Magnetic moments of SrNiSi2O6 (C2/c)

The starting structure is that of CaVSi2O6 (C2/c), with V replaced by Ni, and Ca replaced by Sr.

VASP relaxed the atoms and the lattice in PBE+U, with PBE PAW potentials (O, Si, Ni_pv, Sr_sv), a 520 eV cutoff, Gaussian smearing of 0.05 eV, U = 6.2 eV on Ni d and 4×4×5 k-points along the computed cell's own vectors. r2SCAN was run once at that geometry, with no U, from the same starting spins. The spins are collinear and spin–orbit coupling is left out, so no moment has an orbital part. An atom's moment is the part within a sphere round it, so the atoms' moments needn't add up to the cell's. In a test, such moments on V to Ni lay typically 0.2 to 0.4 μB from measured ordered moments. In a test, a search of spin orders like the one below ended with antiparallel spins for three in four known antiferromagnets, and with parallel ones for seven in eight ferromagnets.

Computing times, on virtual CPUs of a shared Intel Xeon server
Method | k-points | Work | Runs | Total CPU time
PBE+U (VASP) | 4×4×5 | 1 cell of 20 atoms, relaxed | 3 | 62 min
r2SCAN (VASP) | 4×4×5 | 1 cell of 20 atoms, fixed geometry | 1 | 48 min
A total includes any relaxation, mostly from another method's geometry, and further runs for band edges, spin states, other properties or references, whose cells and meshes can differ.

The PBE+U formation energy is against the pure elements, each relaxed by the same method but with no U on Ni. It includes the fitted corrections of Wang et al. (2021) that the Materials Project uses: −0.687 eV for each O and −2.541 eV for each Ni. In a test on known compounds, such values lay typically 0.05 eV per atom from measured enthalpies, and over 0.18 in one case of ten. It doesn't show whether the crystal is stable against other compounds.

The crystal is monoclinic, C2/c (No. 15), with a = 9.942 Å, b = 9.275 Å, c = 5.319 Å, β = 105.1°. These and the sites are of the conventional cell, and the computed one has 20 atoms.

Element | Site | Position | Spin moment in PBE+U (μB) | Spin moment in r2SCAN (μB)
O | 8f | 0.1539, 0.4848, 0.0227 | 0.00 | 0.00
O | 8f | 0.3549, 0.2452, 0.2929 | 0.02 | 0.04
O | 8f | 0.1141, 0.0795, 0.1353 | 0.05 | 0.08
Si | 8f | 0.2829, 0.0911, 0.2104 | 0.01 | 0.01
Ni | 4e | 0, 0.0921, 3/4 | 1.81 | 1.72
Sr | 4e | 0, 0.3016, 1/4 | 0.00 | 0.00

Net spin moment of the 20-atom cell: PBE+U gives 4.00 μB, r2SCAN gives 4.00 μB
Formation energy: PBE+U gives −2.941 eV/atom
Volume: PBE+U gives 11.84 Å³ per atom

In PBE+U the state given has parallel spins, and a gap at the computed k-points. Its spins started with sizes of 3 μB on Ni. The crystal was first relaxed from a start with parallel spins, and one other pattern of signs was then tried at that geometry. The first state is the one given. The other had antiparallel spins that cancel, and lay within 1 meV per atom of Ni of it, above or below. So small a difference leaves the true order open. The relaxation kept the symmetry of the atoms and their starting spins. Any distortions of under 0.02 Å were then averaged out.